Relaxed structures: In2GaAlP4

The Ga and In atoms of In2GaAlP4 were arranged in different patterns on the sites that they share. All patterns used one cell of 16 atoms with 6 of these sites, and the atoms and the lattice relaxed.

In2GaAlP4 (P3m1), P3m1 order with 20% unlike pairs, relaxed in PBE (VASP):
{"group": "P3m1", "cell": {"a": 4.039, "c": 13.333}, "sites": [["Al", "1a", 0, 0, 0.9929], ["Ga", "1b", "1/3", "2/3", 0.7583], ["In", "1a", 0, 0, 0.508], ["In", "1b", "1/3", "2/3", 0.2437], ["P", "1a", 0, 0, 0.1713], ["P", "1a", 0, 0, 0.7015], ["P", "1b", "1/3", "2/3", 0.4359], ["P", "1b", "1/3", "2/3", 0.9385]]}

In2GaAlP4 (P3m1), P3m1 order with 40% unlike pairs, relaxed in PBE (VASP):
{"group": "P3m1", "cell": {"a": 4.04, "c": 13.327}, "sites": [["Al", "1c", "2/3", "1/3", 0.0004], ["Ga", "1c", "2/3", "1/3", 0.4995], ["In", "1a", 0, 0, 0.2483], ["In", "1a", 0, 0, 0.7492], ["P", "1a", 0, 0, 0.0546], ["P", "1a", 0, 0, 0.5557], ["P", "1c", "2/3", "1/3", 0.3204], ["P", "1c", "2/3", "1/3", 0.8218]]}

In2GaAlP4 (P3m1), P3m1 order with 30% unlike pairs, relaxed in PBE (VASP):
{"group": "P3m1", "cell": {"a": 4.04, "c": 26.664}, "sites": [["Al", "1a", 0, 0, 0.0018], ["Al", "1a", 0, 0, 0.5019], ["Ga", "1a", 0, 0, 0.7515], ["Ga", "1b", "1/3", "2/3", 0.1192], ["In", "1a", 0, 0, 0.2443], ["In", "1b", "1/3", "2/3", 0.3765], ["In", "1b", "1/3", "2/3", 0.6258], ["In", "1b", "1/3", "2/3", 0.8763], ["P", "1a", 0, 0, 0.1476], ["P", "1a", 0, 0, 0.4127], ["P", "1a", 0, 0, 0.6619], ["P", "1a", 0, 0, 0.9125], ["P", "1b", "1/3", "2/3", 0.0291], ["P", "1b", "1/3", "2/3", 0.2804], ["P", "1b", "1/3", "2/3", 0.529], ["P", "1b", "1/3", "2/3", 0.7795]]}

In2GaAlP4 (P3m1), P3m1 order with 10% unlike pairs, relaxed in PBE (VASP):
{"group": "P3m1", "cell": {"a": 4.041, "c": 26.663}, "sites": [["Al", "1a", 0, 0, 0.0053], ["Al", "1a", 0, 0, 0.4915], ["Ga", "1a", 0, 0, 0.2549], ["Ga", "1b", "1/3", "2/3", 0.3731], ["In", "1a", 0, 0, 0.7478], ["In", "1b", "1/3", "2/3", 0.1293], ["In", "1b", "1/3", "2/3", 0.6155], ["In", "1b", "1/3", "2/3", 0.8799], ["P", "1a", 0, 0, 0.1653], ["P", "1a", 0, 0, 0.4016], ["P", "1a", 0, 0, 0.6516], ["P", "1a", 0, 0, 0.9161], ["P", "1b", "1/3", "2/3", 0.0324], ["P", "1b", "1/3", "2/3", 0.283], ["P", "1b", "1/3", "2/3", 0.5187], ["P", "1b", "1/3", "2/3", 0.7838]]}
